Trigonal Al7PAs6 from first principles

This crystal was derived from Ga7PAs6 (R3m; itself made from GaAs by substitution) by replacing Ga by Al.

How was it computed?
We optimised the atoms and lattice with plane-wave PBE, keeping the symmetry. We then ran the hybrid PBE0+D3(BJ) on the result. For comparison we relaxed it with the machine-learned potential SevenNet-0.

Computing times, on virtual CPUs of a shared Intel Xeon (Granite Rapids) server
Method | k-points | One run
PBE | 7×7×7 | 2.7 min on 2 CPUs
PBE0+D3(BJ) | 4×4×4 | 6.2 min on 4 CPUs
SevenNet-0 | n/a | under 1 s on 1 CPU
One run is the wall time to compute the 14-atom cell from scratch, at fixed geometry with those k-points, plus any analysis of its bands, orbitals and charges, which differs between methods.

The formation energy's elemental references include orthorhombic P.

Where are the atoms?
data_Al7PAs6
_symmetry_space_group_name_H-M 'R3m'
_symmetry_Int_Tables_number 160
_cell_length_a 4.028
_cell_length_b 4.028
_cell_length_c 69.057
_cell_angle_alpha 90
_cell_angle_beta 90
_cell_angle_gamma 120
loop_
_atom_site_label
_atom_site_fract_x
_atom_site_fract_y
_atom_site_fract_z
P1 0 0 0.0358
Al1 0 0 0.0012
Al2 0 0 0.7131
Al3 0 0 0.4278
Al4 0 0 0.1425
Al5 0 0 0.8571
Al6 0 0 0.5718
Al7 0 0 0.2865
As1 0 0 0.749
As2 0 0 0.4637
As3 0 0 0.1784
As4 0 0 0.893
As5 0 0 0.6077
As6 0 0 0.3224

What does the calculation predict?
Band gap (eV): PBE gives 1.45, PBE0+D3(BJ) gives 2.76
Formation energy (eV/atom): PBE gives −0.507, SevenNet-0 gives −0.516
Volume per atom (Å³): PBE gives 23.10, SevenNet-0 gives 23.09
Bulk modulus (GPa): SevenNet-0 gives 72
Harmonic-mean electron mass (m_e): PBE gives 0.332
Harmonic-mean hole mass (m_e): PBE gives 0.26

In PBE the gap is indirect; the valence edge is mainly As p; the conduction edge is mainly Al p.

What is known of its stability?
At 0 K, SevenNet-0 finds no imaginary vibration at the zone centre.